Relaxed structures: GaP

One point defect at a time was put into GaP: P vacancy; Ga-on-P antisite. The perfect cell has 36 atoms. Its lattice was held, and the atoms relaxed.

A neutral P vacancy in GaP (P63mc), 36-atom cell, spin-polarized, relaxed in LDA (VASP):
{"group": "R3m", "cell": {"a": 11.403, "c": 18.812}, "sites": [["Ga", "3a", 0, 0, 0.0556], ["Ga", "3a", 0, 0, 0.3888], ["Ga", "3a", 0, 0, 0.7046], ["Ga", "9b", 0.2107, 0.1054, 0.5605], ["Ga", "9b", 0.22, 0.11, 0.8867], ["Ga", "9b", 0.2214, 0.1107, 0.2219], ["Ga", "18c", 0.0012, 0.3341, 0.0563], ["P", "3a", 0, 0, 0.2648], ["P", "3a", 0, 0, 0.9307], ["P", "9b", 0.217, 0.1085, 0.7603], ["P", "9b", 0.2199, 0.11, 0.434], ["P", "9b", 0.2221, 0.111, 0.0978], ["P", "18c", 0.0006, 0.3354, 0.2645]]}

A neutral Ga-on-P antisite in GaP (P63mc), 36-atom cell, relaxed in LDA (VASP):
{"group": "R3m", "cell": {"a": 11.403, "c": 18.812}, "sites": [["Ga", "3a", 0, 0, 0.0558], ["Ga", "3a", 0, 0, 0.3878], ["Ga", "3a", 0, 0, 0.6017], ["Ga", "3a", 0, 0, 0.7255], ["Ga", "9b", 0.2209, 0.4418, 0.2173], ["Ga", "9b", 0.2214, 0.4429, 0.5574], ["Ga", "9b", 0.2219, 0.4438, 0.8885], ["Ga", "18c", 0.0031, 0.3357, 0.3885], ["P", "3a", 0, 0, 0.2633], ["P", "3a", 0, 0, 0.9316], ["P", "9b", 0.2211, 0.4421, 0.0944], ["P", "9b", 0.2219, 0.4439, 0.7641], ["P", "9b", 0.2221, 0.4442, 0.434], ["P", "18c", 0.0024, 0.3345, 0.2643]]}
